Computed properties of HfTiCo2Pd2In2 (P4/nmm)

HfTiCo2Pd2In2 was built from HfCoPdIn (F-43m) by rearranging the Co and Pd atoms into a pattern of space group P4/nmm, then making a 2 + 2 superlattice of Hf and Ti (001) planes.

We optimised the atoms and lattice with plane-wave PBEsol in VASP, keeping the symmetry. We then ran r2SCAN (VASP) on the result. For comparison we relaxed it with the machine-learned potential PET-OMat-S.

Computing times, on virtual CPUs of a shared Intel Xeon server
Method | k-points | One run
PBEsol (VASP) | 7×7×2 | not given
r2SCAN (VASP) | 7×7×2 | not given
PET-OMat-S | n/a | under 1 s on 1 CPU
PBEsol+DMFT (w2dynamics) | 8×8×4 | 24 min on 16 CPUs
One run is the wall time to compute the 16-atom cell from scratch, at fixed geometry with those k-points, plus any analysis of its bands, orbitals and charges, which differs between methods. DMFT's k-points and times are for primitive cells, which can have fewer atoms, and one run covers its bands and all the iterations of its loop.

The density of states is a broadened average over interpolated bands, and can be 20% or more from the value at the Fermi level itself. Bulk HfTiCo2Pd2In2 (2 + 2 superlattice) was computed with parallel spins. At its relaxed geometry under PBEsol, one antiparallel start ends about 40 meV per magnetic atom higher, and no other order was tried.

The crystal is tetragonal, P4/nmm (No. 129, origin choice 1), with a = 4.265 Å, c = 13.447 Å. Its sites are Co 4f (0, 0, 0.2592); Pd 2a (0, 0, 0), 2b (0, 0, 1/2); In 2c (1/2, 0, 0.1380), 2c (0, 1/2, 0.3739); Ti 2c (1/2, 0, 0.3631); Hf 2c (0, 1/2, 0.1405).

At 0 K, PET-OMat-S finds no imaginary vibration in a supercell of 64 atoms.

Formation energy (eV/atom): PBEsol gives −0.488, PET-OMat-S gives −0.447
Spin moment per atom (μB): PBEsol gives 0.15, r2SCAN gives 0.27
Volume per atom (Å³): PBEsol gives 15.29, PET-OMat-S gives 15.98
Bulk modulus (GPa): PET-OMat-S gives 142
Density of states within 0.4 eV of E_F (states/eV per atom): PBEsol gives 0.65, r2SCAN gives 0.50

It has no band gap in PBEsol. Dynamical mean-field theory (PBEsol+DMFT in w2dynamics; U = 7.3 eV and J = 0.88 eV on Co d; U = 5.1 eV and J = 0.7 eV on Pd d; U = 3.7 eV and J = 0.57 eV on Ti d) describes the paramagnet at 600 K. Such results depend on U and J. The paramagnet is a metal whose quasiparticles are damped, so its mass enhancement is rough. It has a mass enhancement of 1.7 and no large unscreened d moment.